Relaxed structures: ZrHfO4

In ZrHfO4, one Zr atom in 4 was replaced by Y or In. All runs used one cell of 24 atoms, in which the atoms and the lattice relaxed.

Y substituting for Zr in ZrHfO4 (P21/m), 1 in 4, spin-polarized, relaxed in PBEsol (VASP):
24
Lattice="2.3251 3.459 -5.3868 2.3251 -3.459 -5.3868 -7.3538 0 -0.4473" pbc="T T T"
O -0.538 0.824 -9.252
O 2.405 -0.865 -8.724
Zr 1.373 0.885 -8.386
Zr -1.66 -0.865 -8.267
O -2.897 0.688 -7.846
O 0.21 -0.865 -7.367
O 1.956 -2.628 -6.305
O 1.956 0.898 -6.305
O -2.314 -0.865 -6.087
O -2.498 2.594 -6.148
Hf -3.523 -2.604 -5.882
Hf -3.523 0.875 -5.882
Hf 0.775 2.594 -5.35
Hf 0.796 -0.865 -5.344
O -0.298 -2.575 -5.053
O -0.298 0.845 -5.053
O -4.662 -0.865 -5.032
O -4.708 2.594 -4.898
O -2.864 0.906 -3.865
O 0.21 -0.865 -3.292
Zr -0.952 0.845 -3
Y -4.103 -0.865 -2.858
O -5.222 1.042 -2.459
O -2.066 -0.865 -1.998

In substituting for Zr in ZrHfO4 (P21/m), 1 in 4, spin-polarized, relaxed in PBEsol (VASP):
24
Lattice="2.3287 3.4519 -5.3246 2.3287 -3.4519 -5.3246 -7.3953 0 -0.4544" pbc="T T T"
O -0.552 0.769 -9.174
O 2.456 -0.863 -8.562
Zr 1.35 0.867 -8.308
Zr -1.746 -0.863 -8.1
O -2.863 0.887 -7.796
O 0.158 -0.863 -7.274
O 1.957 -2.594 -6.245
O 1.957 0.869 -6.245
O -2.446 -0.863 -6.092
O -2.457 2.589 -5.991
Hf -3.568 -2.568 -5.842
Hf -3.568 0.842 -5.842
Hf 0.784 -0.863 -5.261
Hf 0.784 2.589 -5.274
O -0.289 -2.593 -5.001
O -0.289 0.867 -5.001
O -4.7 -0.863 -4.932
O -4.747 2.589 -4.848
O -2.88 0.957 -3.85
O 0.123 -0.863 -3.267
Zr -0.979 0.859 -2.984
In -4.035 -0.863 -2.888
O -5.192 0.839 -2.472
O -2.112 -0.863 -1.996
